Relaxed structures: MoW2N3

One point defect at a time was put into MoW2N3: Mo vacancy; W vacancy. The perfect cell has 24 atoms. Its lattice was held, and the atoms relaxed.

A neutral Mo vacancy in MoW2N3 (R32), 24-atom cell, relaxed in r2SCAN (VASP):
{"group": "R32", "cell": {"a": 9.915, "c": 8.629}, "sites": [["Mo", "9d", 0, 0.4972, 0], ["N", "9e", 0, 0.1662, 0.5], ["N", "9e", 0, 0.6642, 0.5], ["N", "18f", 0.0018, 0.1688, 0.8276], ["W", "6c", 0, 0, 0.3249], ["W", "18f", 0.0026, 0.5009, 0.667]]}

A neutral Mo vacancy in MoW2N3 (R32), 24-atom cell, relaxed in PBEsol (VASP):
{"group": "R32", "cell": {"a": 9.862, "c": 8.581}, "sites": [["Mo", "9d", 0, 0.4979, 0], ["N", "9e", 0, 0.1664, 0.5], ["N", "9e", 0, 0.6641, 0.5], ["N", "18f", 0.0014, 0.1684, 0.8287], ["W", "6c", 0, 0, 0.3251], ["W", "18f", 0.0024, 0.5007, 0.667]]}

A neutral W vacancy in MoW2N3 (R32), 24-atom cell, relaxed in PBEsol (VASP):
{"group": "R3", "cell": {"a": 9.862, "c": 8.581}, "sites": [["Mo", "3a", 0, 0, 0.1584], ["Mo", "9b", 0.1668, 0.3356, 0.4999], ["N", "9b", 0.0009, 0.1678, 0.6596], ["N", "9b", 0.0016, 0.6669, 0.6669], ["N", "9b", 0.0021, 0.1702, 0.0072], ["N", "9b", 0.1659, 0.4972, 0.9999], ["W", "3a", 0, 0, 0.5066], ["W", "9b", 0.0002, 0.4978, 0.8342], ["W", "9b", 0.0033, 0.5003, 0.4992]]}
